Relaxed structures: Ta3NbAs4O4

In Ta3NbAs4O4, every O atom was replaced by S or Se. Each began in the structure of Ta3NbAs4O4, and the atoms and the lattice relaxed within its symmetry.

Ta3NbAs4O4 (P1), relaxed in r2SCAN (our DFT code):
12
Lattice="6.0377 -0.0117 0.1533 -0.0076 5.7031 0.2961 -0.9126 0.2784 5.4334" pbc="T T T"
As 0.48 4.325 0.279
O 2.598 2.128 1.12
Ta 4.044 3.625 1.253
Nb 1.425 0.558 1.625
O 2.93 4.849 2.267
As 5.241 1.635 2.762
As -0.135 4.315 3.1
O 2.206 1.105 3.668
Ta 3.677 5.418 4.253
Ta 1.065 2.353 4.638
O 2.533 3.856 4.741
As 4.641 1.651 5.59

Ta3NbAs4O4 (P1), relaxed in BEEF-vdW (VASP):
12
Lattice="6.0985 -0.007 0.1483 -0.0035 5.7392 0.2981 -0.9278 0.2779 5.4998" pbc="T T T"
As 0.486 4.357 0.284
O 2.627 2.139 1.128
Ta 4.089 3.652 1.261
Nb 1.438 0.567 1.644
O 2.963 4.884 2.278
As 5.294 1.641 2.798
As -0.137 4.349 3.126
O 2.222 1.112 3.719
Ta 3.713 5.45 4.298
Ta 1.067 2.365 4.694
O 2.555 3.882 4.796
As 4.686 1.662 5.651

Ta3NbAs4O4 (P1), relaxed in r2SCAN+rVV10 (our DFT code):
12
Lattice="6.019 -0.0145 0.1511 -0.0102 5.6872 0.2871 -0.9113 0.2705 5.4121" pbc="T T T"
As 0.489 4.31 0.271
O 2.588 2.12 1.117
Ta 4.035 3.61 1.243
Nb 1.419 0.556 1.623
O 2.912 4.83 2.251
As 5.216 1.626 2.75
As -0.13 4.299 3.08
O 2.203 1.097 3.651
Ta 3.665 5.393 4.225
Ta 1.053 2.342 4.611
O 2.522 3.836 4.71
As 4.613 1.64 5.569

Ta3NbAs4O4 (P1), relaxed in HSE03 (our DFT code):
12
Lattice="6.0469 -0.0042 0.1575 -0.0006 5.6867 0.3021 -0.9093 0.2833 5.4101" pbc="T T T"
As 0.487 4.314 0.286
O 2.607 2.124 1.121
Ta 4.048 3.631 1.256
Nb 1.436 0.568 1.623
O 2.924 4.836 2.27
As 5.251 1.638 2.751
As -0.123 4.307 3.089
O 2.226 1.115 3.648
Ta 3.689 5.402 4.242
Ta 1.082 2.342 4.626
O 2.536 3.854 4.734
As 4.66 1.663 5.571

Ta3NbAs4O4 (P1), relaxed in HSE06 (our DFT code):
12
Lattice="6.045 -0.0034 0.1605 0.0004 5.6861 0.2981 -0.9059 0.2801 5.3964" pbc="T T T"
As 0.493 4.314 0.287
O 2.607 2.12 1.117
Ta 4.052 3.628 1.256
Nb 1.431 0.573 1.622
O 2.924 4.837 2.26
As 5.243 1.637 2.745
As -0.113 4.304 3.08
O 2.228 1.111 3.645
Ta 3.698 5.395 4.23
Ta 1.081 2.342 4.611
O 2.536 3.855 4.724
As 4.657 1.661 5.555

Ta3NbAs4S4 (Pm), relaxed in PBEsol (our DFT code):
{"group": "Pm", "cell": {"a": 6.498, "b": 4.932, "c": 6.532, "beta": 90.37}, "sites": [["As", "2c", 0.0734, 0.2499, 0.2528], ["As", "2c", 0.9275, 0.2491, 0.7466], ["Nb", "1a", 0.7497, 0, 0.0636], ["S", "1a", 0.3893, 0, 0.919], ["S", "1a", 0.6045, 0, 0.4142], ["S", "1b", 0.3969, 0.5, 0.5883], ["S", "1b", 0.6075, 0.5, 0.0809], ["Ta", "1a", 0.2574, 0, 0.5669], ["Ta", "1b", 0.2482, 0.5, 0.9362], ["Ta", "1b", 0.7449, 0.5, 0.432]]}

Ta3NbAs4S4 (Pm), relaxed in BEEF-vdW (VASP):
{"group": "Pm", "cell": {"a": 6.576, "b": 5.023, "c": 6.648, "beta": 90.3}, "sites": [["As", "2c", 0.0717, 0.2497, 0.2526], ["As", "2c", 0.9294, 0.2491, 0.7467], ["Nb", "1a", 0.7504, 0, 0.062], ["S", "1a", 0.3891, 0, 0.9144], ["S", "1a", 0.6044, 0, 0.4112], ["S", "1b", 0.3969, 0.5, 0.5918], ["S", "1b", 0.6069, 0.5, 0.0854], ["Ta", "1a", 0.2569, 0, 0.5651], ["Ta", "1b", 0.2472, 0.5, 0.9379], ["Ta", "1b", 0.746, 0.5, 0.4335]]}

Ta3NbAs4S4 (Pm), relaxed in r2SCAN+rVV10 (our DFT code):
{"group": "Pm", "cell": {"a": 6.499, "b": 4.96, "c": 6.614, "beta": 90.2}, "sites": [["As", "2c", 0.0724, 0.2498, 0.2521], ["As", "2c", 0.9291, 0.2493, 0.747], ["Nb", "1a", 0.7514, 0, 0.0604], ["S", "1a", 0.3897, 0, 0.9123], ["S", "1a", 0.6048, 0, 0.4111], ["S", "1b", 0.3968, 0.5, 0.5923], ["S", "1b", 0.6056, 0.5, 0.0877], ["Ta", "1a", 0.2544, 0, 0.5628], ["Ta", "1b", 0.246, 0.5, 0.9393], ["Ta", "1b", 0.7484, 0.5, 0.4358]]}

Ta3NbAs4S4 (Pm), relaxed in HSE03 (our DFT code):
{"group": "Pm", "cell": {"a": 6.527, "b": 4.946, "c": 6.584, "beta": 90.28}, "sites": [["As", "2c", 0.0719, 0.2498, 0.2521], ["As", "2c", 0.929, 0.249, 0.7474], ["Nb", "1a", 0.7511, 0, 0.0616], ["S", "1a", 0.3899, 0, 0.9143], ["S", "1a", 0.6045, 0, 0.4117], ["S", "1b", 0.3969, 0.5, 0.5911], ["S", "1b", 0.6069, 0.5, 0.0849], ["Ta", "1a", 0.2549, 0, 0.5642], ["Ta", "1b", 0.2466, 0.5, 0.9386], ["Ta", "1b", 0.7474, 0.5, 0.4348]]}

Ta3NbAs4S4 (Pm), relaxed in HSE06 (our DFT code):
{"group": "Pm", "cell": {"a": 6.524, "b": 4.94, "c": 6.578, "beta": 90.27}, "sites": [["As", "2c", 0.072, 0.2498, 0.2519], ["As", "2c", 0.9289, 0.2491, 0.7475], ["Nb", "1a", 0.7513, 0, 0.0617], ["S", "1a", 0.3901, 0, 0.914], ["S", "1a", 0.6045, 0, 0.4117], ["S", "1b", 0.3969, 0.5, 0.5911], ["S", "1b", 0.6069, 0.5, 0.085], ["Ta", "1a", 0.2544, 0, 0.5642], ["Ta", "1b", 0.2462, 0.5, 0.9387], ["Ta", "1b", 0.7479, 0.5, 0.4349]]}

Ta3NbAs4Se4 (Pm), relaxed in PBEsol (our DFT code):
{"group": "Pm", "cell": {"a": 6.32, "b": 5.025, "c": 7.111, "beta": 90.02}, "sites": [["As", "2c", 0.0708, 0.2496, 0.2506], ["As", "2c", 0.9294, 0.2495, 0.749], ["Nb", "1a", 0.778, 0, 0.0427], ["Se", "1a", 0.3857, 0, 0.9014], ["Se", "1a", 0.6132, 0, 0.4045], ["Se", "1b", 0.3883, 0.5, 0.5978], ["Se", "1b", 0.6113, 0.5, 0.0973], ["Ta", "1a", 0.2242, 0, 0.5438], ["Ta", "1b", 0.221, 0.5, 0.9571], ["Ta", "1b", 0.7778, 0.5, 0.4561]]}

Ta3NbAs4Se4 (Pm), relaxed in BEEF-vdW (VASP):
{"group": "Pm", "cell": {"a": 6.446, "b": 5.123, "c": 7.196, "beta": 90.03}, "sites": [["As", "2c", 0.0671, 0.2496, 0.2508], ["As", "2c", 0.9332, 0.2495, 0.7487], ["Nb", "1a", 0.7779, 0, 0.0412], ["Se", "1a", 0.3851, 0, 0.9017], ["Se", "1a", 0.6133, 0, 0.4052], ["Se", "1b", 0.3882, 0.5, 0.5976], ["Se", "1b", 0.6114, 0.5, 0.0966], ["Ta", "1a", 0.225, 0, 0.5425], ["Ta", "1b", 0.221, 0.5, 0.9586], ["Ta", "1b", 0.7774, 0.5, 0.4574]]}

Ta3NbAs4Se4 (Pm), relaxed in r2SCAN+rVV10 (our DFT code):
{"group": "Pm", "cell": {"a": 6.374, "b": 5.058, "c": 7.125, "beta": 90.03}, "sites": [["As", "2c", 0.067, 0.2497, 0.2508], ["As", "2c", 0.9337, 0.2495, 0.7487], ["Nb", "1a", 0.7771, 0, 0.0405], ["Se", "1a", 0.3852, 0, 0.9017], ["Se", "1a", 0.6131, 0, 0.4059], ["Se", "1b", 0.3887, 0.5, 0.5971], ["Se", "1b", 0.6107, 0.5, 0.0966], ["Ta", "1a", 0.2252, 0, 0.5415], ["Ta", "1b", 0.2214, 0.5, 0.9594], ["Ta", "1b", 0.7773, 0.5, 0.4583]]}

Ta3NbAs4Se4 (Pm), relaxed in HSE03 (our DFT code):
{"group": "Pm", "cell": {"a": 6.339, "b": 5.044, "c": 7.167, "beta": 90.01}, "sites": [["As", "2c", 0.0668, 0.2495, 0.2506], ["As", "2c", 0.933, 0.2493, 0.7494], ["Nb", "1a", 0.7785, 0, 0.04], ["Se", "1a", 0.3845, 0, 0.9005], ["Se", "1a", 0.6147, 0, 0.4045], ["Se", "1b", 0.3874, 0.5, 0.5975], ["Se", "1b", 0.6125, 0.5, 0.0968], ["Ta", "1a", 0.2236, 0, 0.541], ["Ta", "1b", 0.2202, 0.5, 0.9601], ["Ta", "1b", 0.7789, 0.5, 0.4596]]}

Ta3NbAs4Se4 (Pm), relaxed in HSE06 (our DFT code):
{"group": "Pm", "cell": {"a": 6.322, "b": 5.038, "c": 7.173, "beta": 90.0}, "sites": [["As", "2c", 0.0671, 0.2508, 0.7495], ["As", "2c", 0.9331, 0.2506, 0.2505], ["Nb", "1b", 0.2211, 0.5, 0.0399], ["Se", "1a", 0.3872, 0, 0.0968], ["Se", "1a", 0.6128, 0, 0.5975], ["Se", "1b", 0.3848, 0.5, 0.4043], ["Se", "1b", 0.6157, 0.5, 0.9001], ["Ta", "1a", 0.2205, 0, 0.4601], ["Ta", "1a", 0.7804, 0, 0.9605], ["Ta", "1b", 0.777, 0.5, 0.5405]]}
